Relaxed structures: TiAuIn2

In TiAuIn2, one In atom in 16 was replaced by Al, Ga or Pb. All runs used one cell of 32 atoms, in which the atoms and the lattice relaxed.

TiAuIn2 (P4/mmm), relaxed in HSE06:
{"group": "P4/mmm", "cell": {"a": 4.319, "c": 4.098}, "sites": [["Au", "1c", 0.5, 0.5, 0], ["In", "2e", 0, 0.5, 0.5], ["Ti", "1a", 0, 0, 0]]}

Al substituting for In in TiAuIn2 (P4/mmm), 1 in 16, relaxed in r2SCAN:
{"group": "Immm", "cell": {"a": 8.613, "b": 8.619, "c": 16.328}, "sites": [["Al", "2d", 0, 0.5, 0], ["Au", "8m", 0.2363, 0.5, 0.1215], ["Au", "8m", 0.2467, 0, 0.1247], ["In", "2a", 0, 0, 0], ["In", "2b", 0, 0.5, 0.5], ["In", "2c", 0, 0, 0.5], ["In", "4i", 0, 0, 0.2521], ["In", "4j", 0, 0.5, 0.2525], ["In", "8k", 0.25, 0.25, 0.25], ["In", "8n", 0.2478, 0.2529, 0], ["Ti", "8l", 0, 0.2489, 0.3754], ["Ti", "8l", 0, 0.2533, 0.1239]]}

Al substituting for In in TiAuIn2 (P4/mmm), 1 in 16, relaxed in PBEsol:
{"group": "Immm", "cell": {"a": 8.545, "b": 8.562, "c": 16.214}, "sites": [["Al", "2d", 0, 0.5, 0], ["Au", "8m", 0.2375, 0.5, 0.1217], ["Au", "8m", 0.2474, 0, 0.1247], ["In", "2a", 0, 0, 0], ["In", "2b", 0, 0.5, 0.5], ["In", "2c", 0, 0, 0.5], ["In", "4i", 0, 0, 0.252], ["In", "4j", 0, 0.5, 0.2522], ["In", "8k", 0.25, 0.25, 0.25], ["In", "8n", 0.2478, 0.2526, 0], ["Ti", "8l", 0, 0.249, 0.3754], ["Ti", "8l", 0, 0.2529, 0.124]]}

Al substituting for In in TiAuIn2 (P4/mmm), 1 in 16, relaxed in HSE06:
{"group": "Immm", "cell": {"a": 8.608, "b": 8.608, "c": 16.338}, "sites": [["Al", "2a", 0, 0, 0], ["Au", "8m", 0.2367, 0, 0.1218], ["Au", "8m", 0.2459, 0.5, 0.1247], ["In", "2b", 0, 0.5, 0.5], ["In", "2c", 0, 0, 0.5], ["In", "2d", 0, 0.5, 0], ["In", "4i", 0, 0, 0.2526], ["In", "4j", 0, 0.5, 0.2523], ["In", "8k", 0.25, 0.25, 0.25], ["In", "8n", 0.2482, 0.2472, 0], ["Ti", "8l", 0, 0.2464, 0.1237], ["Ti", "8l", 0, 0.2509, 0.3752]]}

Ga substituting for In in TiAuIn2 (P4/mmm), 1 in 16, relaxed in r2SCAN:
{"group": "Immm", "cell": {"a": 8.58, "b": 8.651, "c": 16.336}, "sites": [["Au", "8l", 0, 0.2477, 0.1247], ["Au", "8l", 0, 0.2512, 0.3755], ["Ga", "2a", 0, 0, 0], ["In", "2b", 0, 0.5, 0.5], ["In", "2c", 0, 0, 0.5], ["In", "2d", 0, 0.5, 0], ["In", "4i", 0, 0, 0.2511], ["In", "4j", 0, 0.5, 0.2521], ["In", "8k", 0.25, 0.25, 0.25], ["In", "8n", 0.2466, 0.249, 0], ["Ti", "8m", 0.2412, 0, 0.1218], ["Ti", "8m", 0.249, 0.5, 0.1251]]}

Ga substituting for In in TiAuIn2 (P4/mmm), 1 in 16, relaxed in PBEsol:
{"group": "Immm", "cell": {"a": 8.522, "b": 8.584, "c": 16.215}, "sites": [["Au", "8l", 0, 0.2474, 0.1245], ["Au", "8l", 0, 0.251, 0.3755], ["Ga", "2a", 0, 0, 0], ["In", "2b", 0, 0.5, 0.5], ["In", "2c", 0, 0, 0.5], ["In", "2d", 0, 0.5, 0], ["In", "4i", 0, 0, 0.251], ["In", "4j", 0, 0.5, 0.2517], ["In", "8k", 0.25, 0.25, 0.25], ["In", "8n", 0.2467, 0.2488, 0], ["Ti", "8m", 0.2419, 0, 0.122], ["Ti", "8m", 0.2491, 0.5, 0.125]]}

Ga substituting for In in TiAuIn2 (P4/mmm), 1 in 16, relaxed in HSE06:
{"group": "Immm", "cell": {"a": 8.573, "b": 8.64, "c": 16.351}, "sites": [["Au", "8l", 0, 0.2486, 0.1245], ["Au", "8l", 0, 0.2529, 0.3754], ["Ga", "2b", 0, 0.5, 0.5], ["In", "2a", 0, 0, 0], ["In", "2c", 0, 0, 0.5], ["In", "2d", 0, 0.5, 0], ["In", "4i", 0, 0, 0.248], ["In", "4j", 0, 0.5, 0.2491], ["In", "8k", 0.25, 0.25, 0.25], ["In", "8n", 0.2468, 0.2502, 0.5], ["Ti", "8m", 0.2417, 0.5, 0.3784], ["Ti", "8m", 0.2492, 0, 0.3745]]}

Pb substituting for In in TiAuIn2 (P4/mmm), 1 in 16, relaxed in r2SCAN:
{"group": "Immm", "cell": {"a": 8.628, "b": 8.74, "c": 16.378}, "sites": [["Au", "8l", 0, 0.2363, 0.3724], ["Au", "8l", 0, 0.2536, 0.1255], ["In", "2a", 0, 0, 0], ["In", "2c", 0, 0, 0.5], ["In", "2d", 0, 0.5, 0], ["In", "4i", 0, 0, 0.245], ["In", "4j", 0, 0.5, 0.252], ["In", "8k", 0.25, 0.25, 0.25], ["In", "8n", 0.2463, 0.2547, 0], ["Pb", "2b", 0, 0.5, 0.5], ["Ti", "8m", 0.2464, 0.5, 0.377], ["Ti", "8m", 0.2497, 0.5, 0.1262]]}

Pb substituting for In in TiAuIn2 (P4/mmm), 1 in 16, relaxed in PBEsol:
{"group": "Immm", "cell": {"a": 8.572, "b": 8.662, "c": 16.258}, "sites": [["Au", "8l", 0, 0.2379, 0.3727], ["Au", "8l", 0, 0.2528, 0.1255], ["In", "2a", 0, 0, 0], ["In", "2c", 0, 0, 0.5], ["In", "2d", 0, 0.5, 0], ["In", "4i", 0, 0, 0.2457], ["In", "4j", 0, 0.5, 0.2518], ["In", "8k", 0.25, 0.25, 0.25], ["In", "8n", 0.2464, 0.2545, 0], ["Pb", "2b", 0, 0.5, 0.5], ["Ti", "8m", 0.2469, 0.5, 0.3769], ["Ti", "8m", 0.2498, 0.5, 0.126]]}

Pb substituting for In in TiAuIn2 (P4/mmm), 1 in 16, relaxed in HSE06:
{"group": "Immm", "cell": {"a": 8.624, "b": 8.715, "c": 16.397}, "sites": [["Au", "8l", 0, 0.2462, 0.3746], ["Au", "8l", 0, 0.2635, 0.1275], ["In", "2b", 0, 0.5, 0.5], ["In", "2c", 0, 0, 0.5], ["In", "2d", 0, 0.5, 0], ["In", "4i", 0, 0, 0.2476], ["In", "4j", 0, 0.5, 0.2556], ["In", "8k", 0.25, 0.25, 0.25], ["In", "8n", 0.2465, 0.2444, 0.5], ["Pb", "2a", 0, 0, 0], ["Ti", "8m", 0.2458, 0, 0.1224], ["Ti", "8m", 0.2497, 0, 0.3735]]}
